Relaxed structures: Sc2TaNbO8

The Nb and Sc atoms of Sc2TaNbO8 were arranged in different patterns on the sites that they share. All patterns used one cell of 24 atoms with 6 of these sites, and the atoms and the lattice relaxed.

Sc2TaNbO8 (P2), P2 order with 75% unlike pairs, relaxed in r2SCAN (VASP):
{"group": "P2", "cell": {"a": 4.822, "b": 5.698, "c": 5.114, "beta": 91.29}, "sites": [["Nb", "1d", 0.5, 0.6821, 0.5], ["O", "2e", 0.2358, 0.8837, 0.3446], ["O", "2e", 0.2364, 0.1142, 0.8439], ["O", "2e", 0.2813, 0.393, 0.3132], ["O", "2e", 0.2831, 0.6055, 0.8136], ["Sc", "1a", 0, 0.8223, 0], ["Sc", "1b", 0, 0.1812, 0.5], ["Ta", "1c", 0.5, 0.3218, 0]]}

Sc2TaNbO8 (P2), P2 order with 75% unlike pairs, relaxed in PBEsol (VASP):
{"group": "P2", "cell": {"a": 4.808, "b": 5.673, "c": 5.09, "beta": 91.31}, "sites": [["Nb", "1d", 0.5, 0.6819, 0.5], ["O", "2e", 0.2351, 0.8844, 0.344], ["O", "2e", 0.2352, 0.1132, 0.8433], ["O", "2e", 0.281, 0.3932, 0.3143], ["O", "2e", 0.2829, 0.6056, 0.8141], ["Sc", "1a", 0, 0.8221, 0], ["Sc", "1b", 0, 0.1811, 0.5], ["Ta", "1c", 0.5, 0.3219, 0]]}

Sc2TaNbO8 (C2), relaxed in r2SCAN (VASP):
{"group": "C2", "cell": {"a": 9.61, "b": 11.44, "c": 6.979, "beta": 132.52}, "sites": [["Nb", "2a", 0, 0.5927, 0], ["Nb", "2b", 0, 0.6672, 0.5], ["O", "4c", 0.0116, 0.3044, 0.306], ["O", "4c", 0.0167, 0.8029, 0.3212], ["O", "4c", 0.0457, 0.563, 0.3229], ["O", "4c", 0.0594, 0.0507, 0.336], ["O", "4c", 0.1898, 0.4465, 0.1515], ["O", "4c", 0.2027, 0.9387, 0.1601], ["O", "4c", 0.2065, 0.6919, 0.1541], ["O", "4c", 0.2357, 0.1975, 0.1883], ["Sc", "2a", 0, 0.0845, 0], ["Sc", "2b", 0, 0.1561, 0.5], ["Sc", "4c", 0.2415, 0.9145, 0.4892], ["Ta", "4c", 0.2421, 0.3395, 0.9976]]}

Sc2TaNbO8 (C2), relaxed in PBEsol (VASP):
{"group": "C2", "cell": {"a": 9.577, "b": 11.388, "c": 6.953, "beta": 132.54}, "sites": [["Nb", "2a", 0, 0.5917, 0], ["Nb", "2b", 0, 0.6672, 0.5], ["O", "4c", 0.0131, 0.3045, 0.3081], ["O", "4c", 0.0172, 0.803, 0.3218], ["O", "4c", 0.0458, 0.5629, 0.3229], ["O", "4c", 0.0597, 0.0509, 0.3362], ["O", "4c", 0.1895, 0.4467, 0.1517], ["O", "4c", 0.2023, 0.9393, 0.1604], ["O", "4c", 0.2072, 0.6921, 0.1539], ["O", "4c", 0.235, 0.1973, 0.1875], ["Sc", "2a", 0, 0.0845, 0], ["Sc", "2b", 0, 0.1561, 0.5], ["Sc", "4c", 0.2409, 0.9146, 0.4884], ["Ta", "4c", 0.242, 0.3389, 0.9969]]}

Sc2TaNbO8 (P2), P2 order with 50% unlike pairs, relaxed in r2SCAN (VASP):
{"group": "P2", "cell": {"a": 4.736, "b": 5.754, "c": 5.17, "beta": 90.01}, "sites": [["Nb", "1b", 0, 0.1511, 0.5], ["O", "2e", 0.218, 0.8987, 0.3391], ["O", "2e", 0.2356, 0.127, 0.8239], ["O", "2e", 0.2649, 0.3723, 0.3231], ["O", "2e", 0.2813, 0.602, 0.8384], ["Sc", "1a", 0, 0.8292, 0], ["Sc", "1d", 0.5, 0.6711, 0.5], ["Ta", "1c", 0.5, 0.3486, 0]]}

Sc2TaNbO8 (P2), P2 order with 50% unlike pairs, relaxed in PBEsol (VASP):
{"group": "P2", "cell": {"a": 4.721, "b": 5.735, "c": 5.147, "beta": 90.01}, "sites": [["Nb", "1b", 0, 0.8496, 0.5], ["O", "2e", 0.2187, 0.1022, 0.6617], ["O", "2e", 0.2349, 0.873, 0.1758], ["O", "2e", 0.265, 0.6278, 0.6759], ["O", "2e", 0.2806, 0.397, 0.1622], ["Sc", "1a", 0, 0.1707, 0], ["Sc", "1d", 0.5, 0.3287, 0.5], ["Ta", "1c", 0.5, 0.651, 0]]}

Sc2TaNbO8 (P1), relaxed in r2SCAN (VASP):
24
Lattice="-4.5031 -0.0215 -5.346 5.07 0.0219 -4.9507 4.7609 -5.7084 0.1963" pbc="T T T"
O 4.156 -4.994 -9.24
O 1.453 -0.565 -8.463
Nb 5.326 -4.754 -7.559
Sc 2.829 -1.848 -7.607
O -0.735 -0.647 -6.963
O 3.876 -3.611 -6.675
O 1.45 -5.062 -5.886
O 1.697 -2.283 -5.916
O 6.195 -4.976 -5.823
Ta 2.679 -3.85 -5.14
Sc 0.304 -1.006 -5.116
Sc 5.019 -0.972 -4.996
Ta 7.459 -3.719 -4.787
O -1.115 -2.273 -4.387
O 3.858 -5.042 -4.194
O 3.621 -2.271 -4.033
O 1.445 -3.556 -3.418
O 6.264 -3.479 -3.327
O 1.342 -0.702 -3.339
Sc 4.847 -4.746 -2.365
Nb 2.582 -1.809 -2.443
O -0.981 -0.618 -1.753
O 3.48 -3.458 -1.523
O 1.385 -2.232 -0.907

Sc2TaNbO8 (P1), relaxed in PBEsol (VASP):
24
Lattice="-4.4891 -0.0185 -5.3227 5.0531 0.0207 -4.9281 4.748 -5.6857 0.1971" pbc="T T T"
O 4.146 -4.976 -9.197
O 1.45 -0.57 -8.427
Sc 2.821 -1.839 -7.574
Nb 5.3 -4.739 -7.528
O -0.73 -0.638 -6.932
O 3.867 -3.595 -6.649
O 1.44 -5.045 -5.856
O 1.693 -2.264 -5.89
O 6.175 -4.957 -5.794
Ta 2.671 -3.829 -5.112
Sc 0.302 -0.999 -5.093
Sc 5.004 -0.97 -4.974
Ta 7.43 -3.707 -4.767
O -1.11 -2.256 -4.366
O 3.856 -5.02 -4.171
O 3.614 -2.259 -4.017
O 1.447 -3.536 -3.401
O 6.244 -3.468 -3.299
O 1.335 -0.697 -3.327
Nb 2.571 -1.807 -2.433
Sc 4.834 -4.729 -2.348
O -0.976 -0.615 -1.745
O 3.471 -3.445 -1.52
O 1.378 -2.222 -0.901
